Relaxed structures: RbAuIBr2

One point defect at a time was put into RbAuIBr2: Br vacancy (4-fold site); Au-on-I antisite; Rb interstitial. The perfect cell has 30 atoms. Its lattice was held, and the atoms relaxed.

RbAuIBr2 (P-1), relaxed in r2SCAN:
{"group": "P-1", "cell": {"a": 7.499, "b": 7.697, "c": 8.344, "alpha": 65.72, "beta": 63.89, "gamma": 61.16}, "sites": [["Au", "1a", 0, 0, 0], ["Au", "1h", 0.5, 0.5, 0.5], ["Br", "2i", 0.2123, 0.7073, 0.3585], ["Br", "2i", 0.2344, 0.7226, 0.839], ["I", "2i", 0.2751, 0.1992, 0.7854], ["Rb", "2i", 0.2245, 0.2908, 0.2404]]}

RbAuIBr2 (P-1), relaxed in PBEsol:
{"group": "P-1", "cell": {"a": 7.364, "b": 7.634, "c": 8.15, "alpha": 65.72, "beta": 63.22, "gamma": 61.27}, "sites": [["Au", "1a", 0, 0, 0], ["Au", "1h", 0.5, 0.5, 0.5], ["Br", "2i", 0.2079, 0.7259, 0.8292], ["Br", "2i", 0.268, 0.2963, 0.6494], ["I", "2i", 0.2593, 0.7945, 0.2243], ["Rb", "2i", 0.2459, 0.2919, 0.2344]]}

A neutral Br vacancy (4-fold site) in RbAuIBr2 (P-1), 30-atom cell, relaxed in r2SCAN:
29
Lattice="2.4739 -4.0679 7.3058 -4.3007 7.5902 7.1445 -13.1427 0.2351 0.1697" pbc="T T T"
Rb -4.439 0.21 1.889
Br -10.89 0.011 2.728
Au -15.262 3.986 3.742
Au -8.67 -0.079 3.783
Br -13.055 3.919 4.732
Br -6.419 -0.113 4.775
I -9.556 5.625 5.304
Rb -6.289 3.552 5.435
Rb -12.787 -0.171 5.642
I -2.964 1.51 5.619
I -9.493 -2.177 5.69
Br -3.181 5.588 6.104
Br -2.979 -2.122 6.255
Br -9.509 1.743 6.299
Au -4.332 7.478 7.196
Au -4.172 -0.246 7.329
Au -10.646 3.644 7.305
Br -5.393 1.616 8.399
Br 1.279 -2.299 8.464
I -12.046 5.369 8.584
Rb -2.318 3.607 8.927
I -5.62 5.63 9.038
I -5.351 -2.008 9.088
Rb -8.646 -0.168 9.147
Br -1.79 -0.054 9.763
Br -8.604 3.536 9.815
Au -6.358 3.559 10.852
Br -4.109 3.617 11.888
Rb -10.492 3.445 12.864

A neutral Br vacancy (4-fold site) in RbAuIBr2 (P-1), 30-atom cell, relaxed in PBEsol:
29
Lattice="2.4892 -4.0636 7.1287 -4.1951 7.5348 6.9001 -12.9024 0.2694 0.0759" pbc="T T T"
Rb -4.342 0.234 1.765
Br -10.699 -0.022 2.531
Au -2.063 3.683 3.469
Au -8.498 -0.033 3.618
Br -12.795 3.964 4.601
Br -6.272 -0.004 4.654
I -9.397 5.595 5.116
Rb -6.155 3.55 5.248
Rb 0.356 -0.475 5.371
I -2.871 1.508 5.377
I -9.275 -2.128 5.451
Br -3.085 5.557 5.788
Br -2.903 -2.129 5.983
Br -9.396 1.675 6.063
Au -4.215 7.418 6.941
Au -4.051 -0.25 7.08
Au -10.39 3.644 7.063
Br -5.219 1.612 8.182
Br 1.345 -2.317 8.331
I -11.713 5.428 8.328
Rb -2.204 3.606 8.592
I -5.461 5.569 8.7
I -5.202 -2.005 8.844
Rb -8.415 -0.158 8.853
Br -1.662 -0.135 9.393
Br -8.401 3.452 9.417
Au -6.176 3.506 10.488
Br -3.946 3.59 11.549
Rb -10.225 3.443 12.464

A neutral Au-on-I antisite in RbAuIBr2 (P-1), 30-atom cell, relaxed in r2SCAN:
30
Lattice="2.4739 -4.0679 7.3058 -4.3007 7.5902 7.1445 -13.1427 0.2351 0.1697" pbc="T T T"
Rb -4.624 0.066 1.869
Br -11.005 0.014 2.713
Au -2.13 3.588 3.544
Au -8.917 -0.217 3.892
Br -13.083 3.762 4.788
Br -6.881 -0.631 5.227
Rb 0.168 -0.209 5.382
Rb -6.177 4.113 5.45
I -3.203 1.575 5.601
I -9.575 5.644 5.637
Br -16.111 6.199 5.904
Au -8.847 -2.017 6.084
Br -9.563 2.023 6.214
Br -3.097 -2.02 6.261
Au -10.449 -3.632 7.276
Au -10.768 3.869 7.334
Au -4.254 -0.156 7.409
Br -11.373 -1.575 8.208
Br -5.371 1.759 8.508
Br -11.957 5.734 8.454
I -5.632 6.032 8.609
Rb -2.325 3.942 8.724
I -12.092 2.132 8.974
I -5.447 -1.902 9.13
Rb -8.59 0.289 9.257
Br -1.849 -0.432 9.792
Br -8.545 3.794 9.95
Au -6.285 3.754 10.898
Br -4.024 3.738 11.828
Rb -10.385 3.329 12.81

A neutral Au-on-I antisite in RbAuIBr2 (P-1), 30-atom cell, relaxed in PBEsol:
30
Lattice="2.4892 -4.0636 7.1287 -4.1951 7.5348 6.9001 -12.9024 0.2694 0.0759" pbc="T T T"
Rb -4.52 0.078 1.726
Br -10.787 -0.02 2.504
Au -2.081 3.595 3.411
Au -8.695 -0.135 3.689
Br -12.823 3.83 4.612
Br -6.725 -0.555 5.113
Rb 0.221 -0.203 5.277
Rb -6.086 4.03 5.274
I -9.385 5.678 5.342
I -3.103 1.588 5.354
Br -15.841 6.174 5.543
Au -8.696 -1.956 5.835
Br -9.317 2.053 5.879
Br -2.985 -2.015 5.991
Au -10.243 -3.624 7.019
Au -10.518 3.857 7.045
Au -4.108 -0.167 7.177
Br -11.13 -1.574 7.981
Br -11.705 5.683 8.204
Br -5.186 1.738 8.308
Rb -2.189 3.859 8.435
I -5.464 5.93 8.406
I -11.79 2.065 8.687
I -5.277 -1.944 8.898
Rb -8.357 0.3 8.904
Br -1.769 -0.487 9.461
Br -8.35 3.742 9.556
Au -6.105 3.748 10.526
Br -3.875 3.739 11.517
Rb -10.136 3.338 12.447

A neutral Rb interstitial in RbAuIBr2 (P-1), 30-atom cell, relaxed in r2SCAN:
31
Lattice="2.4739 -4.0679 7.3058 -4.3007 7.5902 7.1445 -13.1427 0.2351 0.1697" pbc="T T T"
Rb -4.337 0.132 1.384
Br -10.979 0.051 2.77
Au -2.347 3.692 3.632
Au -8.713 0.043 3.724
Br -6.445 0.077 4.676
Br -13.253 4.313 4.751
Rb 0.208 -0.231 5.549
I -9.674 5.533 5.535
Br -3.735 5.738 5.556
I -9.59 -2.021 5.835
Rb -6.534 3.34 5.922
Br -3.164 -1.908 5.96
Br -9.88 1.877 6.026
I -2.965 1.782 6.141
Au -4.47 7.551 7.148
Au -10.822 3.787 7.307
Au -4.335 -0.239 7.369
Rb -14.501 5.147 7.762
Br 1.32 -2.284 8.738
I -5.57 -2.225 8.723
Br -5.629 1.389 8.728
Br -11.462 5.702 8.776
I -12.319 2.091 8.897
I -5.449 5.609 8.881
Rb -8.836 -0.191 9.153
Br -8.458 3.372 9.557
Rb -2.688 2.493 9.937
Br -2.122 -0.781 10.041
Au -6.439 3.619 10.931
Rb -10.568 4.139 12.047
Br -4.446 3.896 12.338

A neutral Rb interstitial in RbAuIBr2 (P-1), 30-atom cell, relaxed in PBEsol:
31
Lattice="2.4892 -4.0636 7.1287 -4.1951 7.5348 6.9001 -12.9024 0.2694 0.0759" pbc="T T T"
Rb -4.251 0.121 1.299
Br -10.784 0.112 2.57
Au -2.277 3.679 3.51
Au -8.539 0.071 3.563
Br -12.947 4.344 4.535
Br -6.291 0.092 4.55
I -9.486 5.508 5.273
Br -3.583 5.711 5.335
Rb 0.218 -0.262 5.417
I -9.414 -1.962 5.536
Br -3.023 -1.891 5.707
Br -9.679 1.865 5.75
Rb -6.397 3.337 5.742
I -2.864 1.8 5.854
Au -4.352 7.509 6.908
Au -10.607 3.762 7.042
Au -4.186 -0.224 7.109
Rb -14.219 5.102 7.484
I -5.366 -2.218 8.488
Br -5.492 1.386 8.465
Br -11.235 5.666 8.515
Br 1.349 -2.282 8.568
I -12.04 2.049 8.634
I -5.282 5.565 8.638
Rb -8.606 -0.192 8.778
Br -8.257 3.347 9.176
Rb -2.596 2.399 9.63
Br -2.024 -0.808 9.722
Au -6.254 3.578 10.571
Rb -10.314 4.127 11.66
Br -4.276 3.834 12.001
